Relaxed structures: GaB5P6

Biaxial strain was applied to GaB5P6 in the (10-10) plane. Positive strain is tensile. Indices refer to the conventional cell of the ordered crystal (P3m1). The atoms and the rest of the lattice relaxed, so that the only stress is the imposed one.

GaB5P6 (P3m1), relaxed in PBEsol (VASP):
{"group": "P3m1", "cell": {"a": 3.262, "c": 16.542}, "sites": [["B", "1b", "1/3", "2/3", 0.3417], ["B", "1b", "1/3", "2/3", 0.6589], ["B", "1c", "2/3", "1/3", 0.1831], ["B", "1c", "2/3", "1/3", 0.5002], ["B", "1c", "2/3", "1/3", 0.8173], ["Ga", "1b", "1/3", "2/3", 0.0055], ["P", "1b", "1/3", "2/3", 0.1451], ["P", "1b", "1/3", "2/3", 0.4613], ["P", "1b", "1/3", "2/3", 0.7785], ["P", "1c", "2/3", "1/3", 0.303], ["P", "1c", "2/3", "1/3", 0.6198], ["P", "1c", "2/3", "1/3", 0.9354]]}

GaB5P6 (P3m1), -3% biaxial strain in the (10-10) plane, relaxed in r2SCAN (VASP):
{"group": "Cm", "cell": {"a": 5.735, "b": 3.182, "c": 16.079, "beta": 90.02}, "sites": [["B", "2a", 0.1649, 0.5, 0.1822], ["B", "2a", 0.1654, 0.5, 0.5001], ["B", "2a", 0.1658, 0.5, 0.8181], ["B", "2a", 0.3344, 0, 0.341], ["B", "2a", 0.3348, 0, 0.659], ["Ga", "2a", 0.337, 0, 0.9951], ["P", "2a", 0.163, 0.5, 0.0633], ["P", "2a", 0.1655, 0.5, 0.3796], ["P", "2a", 0.1657, 0.5, 0.6972], ["P", "2a", 0.334, 0, 0.2205], ["P", "2a", 0.3345, 0, 0.5385], ["P", "2a", 0.335, 0, 0.8554]]}

GaB5P6 (P3m1), -3% biaxial strain in the (10-10) plane, relaxed in PBEsol (VASP):
{"group": "Cm", "cell": {"a": 5.719, "b": 3.164, "c": 16.046, "beta": 90.02}, "sites": [["B", "2a", 0.1645, 0.5, 0.1832], ["B", "2a", 0.165, 0.5, 0.5003], ["B", "2a", 0.1652, 0.5, 0.8176], ["B", "2a", 0.335, 0, 0.3416], ["B", "2a", 0.3352, 0, 0.6589], ["Ga", "2a", 0.3376, 0, 0.9938], ["P", "2a", 0.1625, 0.5, 0.0643], ["P", "2a", 0.1653, 0.5, 0.3799], ["P", "2a", 0.1653, 0.5, 0.6967], ["P", "2a", 0.3344, 0, 0.2212], ["P", "2a", 0.3348, 0, 0.5384], ["P", "2a", 0.3351, 0, 0.8542]]}

GaB5P6 (P3m1), -1.5% biaxial strain in the (10-10) plane, relaxed in r2SCAN (VASP):
{"group": "Cm", "cell": {"a": 5.711, "b": 3.231, "c": 16.328, "beta": 90.02}, "sites": [["B", "2a", 0.1657, 0.5, 0.182], ["B", "2a", 0.1661, 0.5, 0.4998], ["B", "2a", 0.1664, 0.5, 0.8178], ["B", "2a", 0.3337, 0, 0.3407], ["B", "2a", 0.3341, 0, 0.6587], ["Ga", "2a", 0.3353, 0, 0.9956], ["P", "2a", 0.1647, 0.5, 0.0633], ["P", "2a", 0.1659, 0.5, 0.3797], ["P", "2a", 0.1662, 0.5, 0.6974], ["P", "2a", 0.3336, 0, 0.2206], ["P", "2a", 0.334, 0, 0.5386], ["P", "2a", 0.3343, 0, 0.8558]]}

GaB5P6 (P3m1), -1.5% biaxial strain in the (10-10) plane, relaxed in PBEsol (VASP):
{"group": "Cm", "cell": {"a": 5.684, "b": 3.213, "c": 16.294, "beta": 90.01}, "sites": [["B", "2a", 0.1659, 0.5, 0.8172], ["B", "2a", 0.1659, 0.5, 0.1828], ["B", "2a", 0.166, 0.5, 0.5], ["B", "2a", 0.3341, 0, 0.3412], ["B", "2a", 0.3342, 0, 0.6586], ["Ga", "2a", 0.3351, 0, 0.9942], ["P", "2a", 0.1644, 0.5, 0.0644], ["P", "2a", 0.1659, 0.5, 0.6969], ["P", "2a", 0.1659, 0.5, 0.3801], ["P", "2a", 0.3341, 0, 0.2213], ["P", "2a", 0.3342, 0, 0.8547], ["P", "2a", 0.3342, 0, 0.5386]]}

GaB5P6 (P3m1), +1.5% biaxial strain in the (10-10) plane, relaxed in r2SCAN (VASP):
{"group": "Cm", "cell": {"a": 5.653, "b": 3.33, "c": 16.825, "beta": 90.02}, "sites": [["B", "2a", 0.167, 0.5, 0.1827], ["B", "2a", 0.1671, 0.5, 0.5007], ["B", "2a", 0.1672, 0.5, 0.8182], ["B", "2a", 0.3327, 0, 0.3418], ["B", "2a", 0.3331, 0, 0.6597], ["Ga", "2a", 0.3315, 0, 0.0035], ["P", "2a", 0.1673, 0.5, 0.3025], ["P", "2a", 0.1674, 0.5, 0.6202], ["P", "2a", 0.1686, 0.5, 0.9364], ["P", "2a", 0.3325, 0, 0.1439], ["P", "2a", 0.3326, 0, 0.4613], ["P", "2a", 0.3329, 0, 0.7792]]}

GaB5P6 (P3m1), +1.5% biaxial strain in the (10-10) plane, relaxed in PBEsol (VASP):
{"group": "Cm", "cell": {"a": 5.614, "b": 3.311, "c": 16.79, "beta": 90.02}, "sites": [["B", "2a", 0.1674, 0.5, 0.3409], ["B", "2a", 0.1674, 0.5, 0.658], ["B", "2a", 0.3325, 0, 0.8166], ["B", "2a", 0.3328, 0, 0.1826], ["B", "2a", 0.3328, 0, 0.4995], ["Ga", "2a", 0.1685, 0.5, 0.9951], ["P", "2a", 0.1675, 0.5, 0.855], ["P", "2a", 0.1676, 0.5, 0.2216], ["P", "2a", 0.1677, 0.5, 0.5387], ["P", "2a", 0.3308, 0, 0.0648], ["P", "2a", 0.3324, 0, 0.6971], ["P", "2a", 0.3326, 0, 0.3802]]}

GaB5P6 (P3m1), +3% biaxial strain in the (10-10) plane, relaxed in r2SCAN (VASP):
{"group": "Cm", "cell": {"a": 5.628, "b": 3.379, "c": 17.074, "beta": 90.07}, "sites": [["B", "2a", 0.167, 0.5, 0.3404], ["B", "2a", 0.1678, 0.5, 0.658], ["B", "2a", 0.3319, 0, 0.182], ["B", "2a", 0.3329, 0, 0.4993], ["B", "2a", 0.3333, 0, 0.8169], ["Ga", "2a", 0.1695, 0.5, 0.9968], ["P", "2a", 0.1673, 0.5, 0.221], ["P", "2a", 0.1682, 0.5, 0.5387], ["P", "2a", 0.1687, 0.5, 0.8557], ["P", "2a", 0.3288, 0, 0.0638], ["P", "2a", 0.332, 0, 0.38], ["P", "2a", 0.3326, 0, 0.6973]]}

GaB5P6 (P3m1), +3% biaxial strain in the (10-10) plane, relaxed in PBEsol (VASP):
{"group": "Cm", "cell": {"a": 5.594, "b": 3.36, "c": 17.038, "beta": 90.03}, "sites": [["B", "2a", 0.1678, 0.5, 0.3408], ["B", "2a", 0.168, 0.5, 0.6578], ["B", "2a", 0.3322, 0, 0.8163], ["B", "2a", 0.3324, 0, 0.1827], ["B", "2a", 0.3325, 0, 0.4993], ["Ga", "2a", 0.1695, 0.5, 0.9958], ["P", "2a", 0.1683, 0.5, 0.8548], ["P", "2a", 0.1684, 0.5, 0.5387], ["P", "2a", 0.1684, 0.5, 0.2217], ["P", "2a", 0.3284, 0, 0.0649], ["P", "2a", 0.332, 0, 0.6969], ["P", "2a", 0.332, 0, 0.3802]]}

GaB5P6 (P3m1), +3% biaxial strain in the (10-10) plane, other dimensions held, relaxed in r2SCAN (VASP):
{"group": "Cm", "cell": {"a": 5.682, "b": 3.379, "c": 17.074, "beta": 90.0}, "sites": [["B", "2a", 0.1667, 0.5, 0.8172], ["B", "2a", 0.1671, 0.5, 0.4992], ["B", "2a", 0.1675, 0.5, 0.1817], ["B", "2a", 0.3326, 0, 0.658], ["B", "2a", 0.3333, 0, 0.3403], ["Ga", "2a", 0.3308, 0, 0.9973], ["P", "2a", 0.1673, 0.5, 0.6974], ["P", "2a", 0.1677, 0.5, 0.3798], ["P", "2a", 0.1697, 0.5, 0.0635], ["P", "2a", 0.332, 0, 0.8561], ["P", "2a", 0.3324, 0, 0.5387], ["P", "2a", 0.333, 0, 0.2208]]}

GaB5P6 (P3m1), +3% biaxial strain in the (10-10) plane, other dimensions held, relaxed in PBEsol (VASP):
{"group": "Cm", "cell": {"a": 5.65, "b": 3.36, "c": 17.038, "beta": 90.0}, "sites": [["B", "2a", 0.1672, 0.5, 0.4993], ["B", "2a", 0.1674, 0.5, 0.1826], ["B", "2a", 0.1675, 0.5, 0.8165], ["B", "2a", 0.3324, 0, 0.6578], ["B", "2a", 0.3326, 0, 0.3408], ["Ga", "2a", 0.3309, 0, 0.9961], ["P", "2a", 0.1677, 0.5, 0.3801], ["P", "2a", 0.1677, 0.5, 0.697], ["P", "2a", 0.1703, 0.5, 0.0647], ["P", "2a", 0.332, 0, 0.5386], ["P", "2a", 0.3321, 0, 0.855], ["P", "2a", 0.3322, 0, 0.2215]]}
